Relaxed structures: IrPt

Films of IrPt with (010) faces were cut to different thicknesses. Each has the bulk's composition, and bare surfaces. The in-plane lattice was held at the bulk's, and all atoms relaxed.

The (010) surface of IrPt (Pmmn), 5.8 Å film, relaxed in PBEsol (GPAW):
6
Lattice="5.4873 0 0 0 2.7446 0 0 0 16.8568" pbc="T T F"
Pt 0.697 0 6.518
Ir 3.401 0 6.628
Ir 2.062 1.372 8.428
Pt 4.802 1.372 8.428
Ir 3.401 0 10.229
Pt 0.697 0 10.339

The (010) surface of IrPt (Pmmn), 7.7 Å film, relaxed in PBEsol (GPAW):
8
Lattice="5.4873 0 0 0 2.7446 0 0 0 18.7852" pbc="T T F"
Pt 0.696 0 6.508
Ir 3.411 0 6.628
Ir 2.091 1.372 8.417
Pt 4.799 1.372 8.439
Pt 0.689 0 10.346
Ir 3.397 0 10.368
Ir 2.077 1.372 12.157
Pt 4.792 1.372 12.277

The (010) surface of IrPt (Pmmn), 9.6 Å film, relaxed in PBEsol (GPAW):
10
Lattice="5.4873 0 0 0 2.7446 0 0 0 20.7136" pbc="T T F"
Pt 0.703 0 6.505
Ir 3.408 0 6.62
Ir 2.084 1.372 8.417
Pt 4.79 1.372 8.427
Pt 0.696 0 10.357
Ir 3.368 0 10.357
Ir 2.084 1.372 12.297
Pt 4.79 1.372 12.287
Ir 3.408 0 14.094
Pt 0.703 0 14.208

The (010) surface of IrPt (Pmmn), 11.6 Å film, relaxed in PBEsol (GPAW):
12
Lattice="5.4873 0 0 0 2.7446 0 0 0 22.642" pbc="T T F"
Pt 0.706 0 6.504
Ir 3.414 0 6.623
Ir 2.089 1.372 8.41
Pt 4.794 1.372 8.427
Pt 0.703 0 10.345
Ir 3.377 0 10.356
Ir 2.11 1.372 12.286
Pt 4.784 1.372 12.297
Pt 0.694 0 14.215
Ir 3.398 0 14.232
Ir 2.073 1.372 16.019
Pt 4.782 1.372 16.138
